Relaxed structures: Y6In2CO

In Y6In2CO, one O atom in 4 was replaced by B, N or S. All runs used one cell of 40 atoms, in which the atoms and the lattice relaxed.

Y6In2CO (Fm-3m), relaxed in r2SCAN:
{"group": "Fm-3m", "cell": {"a": 9.682}, "sites": [["C", "4a", 0, 0, 0], ["In", "8c", 0.25, 0.25, 0.25], ["O", "4b", 0, 0, 0.5], ["Y", "24e", 0, 0, 0.2485]]}

Y6In2CO (Fm-3m), relaxed in PBEsol:
{"group": "Fm-3m", "cell": {"a": 9.578}, "sites": [["C", "4a", 0, 0, 0], ["In", "8c", 0.25, 0.25, 0.25], ["O", "4b", 0, 0, 0.5], ["Y", "24e", 0, 0, 0.2489]]}

Y6In2CO (Fm-3m), relaxed in r2SCAN+D3(BJ)-ATM:
{"group": "Fm-3m", "cell": {"a": 9.649}, "sites": [["C", "4a", 0, 0, 0], ["In", "8c", 0.25, 0.25, 0.25], ["O", "4b", 0, 0, 0.5], ["Y", "24e", 0, 0, 0.2487]]}

Y6In2CO (Fm-3m), relaxed in HSE06:
{"group": "Fm-3m", "cell": {"a": 9.669}, "sites": [["C", "4a", 0, 0, 0], ["In", "8c", 0.25, 0.25, 0.25], ["O", "4b", 0, 0, 0.5], ["Y", "24e", 0, 0, 0.2483]]}

B substituting for O in Y6In2CO (Fm-3m), 1 in 4, relaxed in r2SCAN:
{"group": "Pm-3m", "cell": {"a": 9.759}, "sites": [["B", "1b", 0.5, 0.5, 0.5], ["C", "1a", 0, 0, 0], ["C", "3c", 0, 0.5, 0.5], ["In", "8g", 0.2481, 0.2481, 0.2481], ["O", "3d", 0, 0, 0.5], ["Y", "6e", 0, 0, 0.248], ["Y", "6f", 0.2473, 0.5, 0.5], ["Y", "12h", 0, 0.2513, 0.5]]}

B substituting for O in Y6In2CO (Fm-3m), 1 in 4, relaxed in PBEsol:
{"group": "Pm-3m", "cell": {"a": 9.652}, "sites": [["B", "1b", 0.5, 0.5, 0.5], ["C", "1a", 0, 0, 0], ["C", "3c", 0, 0.5, 0.5], ["In", "8g", 0.2482, 0.2482, 0.2482], ["O", "3d", 0, 0, 0.5], ["Y", "6e", 0, 0, 0.2483], ["Y", "6f", 0.2466, 0.5, 0.5], ["Y", "12h", 0, 0.2508, 0.5]]}

B substituting for O in Y6In2CO (Fm-3m), 1 in 4, relaxed in r2SCAN+D3(BJ)-ATM:
{"group": "Pm-3m", "cell": {"a": 9.726}, "sites": [["B", "1b", 0.5, 0.5, 0.5], ["C", "1a", 0, 0, 0], ["C", "3c", 0, 0.5, 0.5], ["In", "8g", 0.2481, 0.2481, 0.2481], ["O", "3d", 0, 0, 0.5], ["Y", "6e", 0, 0, 0.2481], ["Y", "6f", 0.2473, 0.5, 0.5], ["Y", "12h", 0, 0.2512, 0.5]]}

B substituting for O in Y6In2CO (Fm-3m), 1 in 4, relaxed in HSE06:
{"group": "Pm-3m", "cell": {"a": 9.75}, "sites": [["B", "1b", 0.5, 0.5, 0.5], ["C", "1a", 0, 0, 0], ["C", "3c", 0, 0.5, 0.5], ["In", "8g", 0.2479, 0.2479, 0.2479], ["O", "3d", 0, 0, 0.5], ["Y", "6e", 0, 0, 0.2477], ["Y", "6f", 0.2474, 0.5, 0.5], ["Y", "12h", 0, 0.2516, 0.5]]}

N substituting for O in Y6In2CO (Fm-3m), 1 in 4, relaxed in r2SCAN:
{"group": "Pm-3m", "cell": {"a": 9.694}, "sites": [["C", "1a", 0, 0, 0], ["C", "3c", 0, 0.5, 0.5], ["In", "8g", 0.2495, 0.2495, 0.2495], ["N", "1b", 0.5, 0.5, 0.5], ["O", "3d", 0, 0, 0.5], ["Y", "6e", 0, 0, 0.2486], ["Y", "6f", 0.2512, 0.5, 0.5], ["Y", "12h", 0, 0.2518, 0.5]]}

N substituting for O in Y6In2CO (Fm-3m), 1 in 4, relaxed in PBEsol:
{"group": "Pm-3m", "cell": {"a": 9.591}, "sites": [["C", "1a", 0, 0, 0], ["C", "3c", 0, 0.5, 0.5], ["In", "8g", 0.2495, 0.2495, 0.2495], ["N", "1b", 0.5, 0.5, 0.5], ["O", "3d", 0, 0, 0.5], ["Y", "6e", 0, 0, 0.2489], ["Y", "6f", 0.2512, 0.5, 0.5], ["Y", "12h", 0, 0.2514, 0.5]]}

N substituting for O in Y6In2CO (Fm-3m), 1 in 4, relaxed in r2SCAN+D3(BJ)-ATM:
{"group": "Pm-3m", "cell": {"a": 9.661}, "sites": [["C", "1a", 0, 0, 0], ["C", "3c", 0, 0.5, 0.5], ["In", "8g", 0.2495, 0.2495, 0.2495], ["N", "1b", 0.5, 0.5, 0.5], ["O", "3d", 0, 0, 0.5], ["Y", "6e", 0, 0, 0.2487], ["Y", "6f", 0.2512, 0.5, 0.5], ["Y", "12h", 0, 0.2516, 0.5]]}

N substituting for O in Y6In2CO (Fm-3m), 1 in 4, relaxed in HSE06:
{"group": "Pm-3m", "cell": {"a": 9.68}, "sites": [["C", "1a", 0, 0, 0], ["C", "3c", 0, 0.5, 0.5], ["In", "8g", 0.2495, 0.2495, 0.2495], ["N", "1b", 0.5, 0.5, 0.5], ["O", "3d", 0, 0, 0.5], ["Y", "6e", 0, 0, 0.2484], ["Y", "6f", 0.2512, 0.5, 0.5], ["Y", "12h", 0, 0.252, 0.5]]}

S substituting for O in Y6In2CO (Fm-3m), 1 in 4, relaxed in r2SCAN:
{"group": "Pm-3m", "cell": {"a": 9.785}, "sites": [["C", "1a", 0, 0, 0], ["C", "3c", 0, 0.5, 0.5], ["In", "8g", 0.2488, 0.2488, 0.2488], ["O", "3d", 0, 0, 0.5], ["S", "1b", 0.5, 0.5, 0.5], ["Y", "6e", 0, 0, 0.2476], ["Y", "6f", 0.2372, 0.5, 0.5], ["Y", "12h", 0, 0.2503, 0.5]]}

S substituting for O in Y6In2CO (Fm-3m), 1 in 4, relaxed in PBEsol:
{"group": "Pm-3m", "cell": {"a": 9.679}, "sites": [["C", "1a", 0, 0, 0], ["C", "3c", 0, 0.5, 0.5], ["In", "8g", 0.2491, 0.2491, 0.2491], ["O", "3d", 0, 0, 0.5], ["S", "1b", 0.5, 0.5, 0.5], ["Y", "6e", 0, 0, 0.248], ["Y", "6f", 0.2375, 0.5, 0.5], ["Y", "12h", 0, 0.25, 0.5]]}

S substituting for O in Y6In2CO (Fm-3m), 1 in 4, relaxed in r2SCAN+D3(BJ)-ATM:
{"group": "Pm-3m", "cell": {"a": 9.751}, "sites": [["C", "1a", 0, 0, 0], ["C", "3c", 0, 0.5, 0.5], ["In", "8g", 0.2489, 0.2489, 0.2489], ["O", "3d", 0, 0, 0.5], ["S", "1b", 0.5, 0.5, 0.5], ["Y", "6e", 0, 0, 0.2478], ["Y", "6f", 0.2373, 0.5, 0.5], ["Y", "12h", 0, 0.2502, 0.5]]}

S substituting for O in Y6In2CO (Fm-3m), 1 in 4, relaxed in HSE06:
{"group": "Pm-3m", "cell": {"a": 9.77}, "sites": [["C", "1a", 0, 0, 0], ["C", "3c", 0, 0.5, 0.5], ["In", "8g", 0.2488, 0.2488, 0.2488], ["O", "3d", 0, 0, 0.5], ["S", "1b", 0.5, 0.5, 0.5], ["Y", "6e", 0, 0, 0.2474], ["Y", "6f", 0.2374, 0.5, 0.5], ["Y", "12h", 0, 0.2507, 0.5]]}
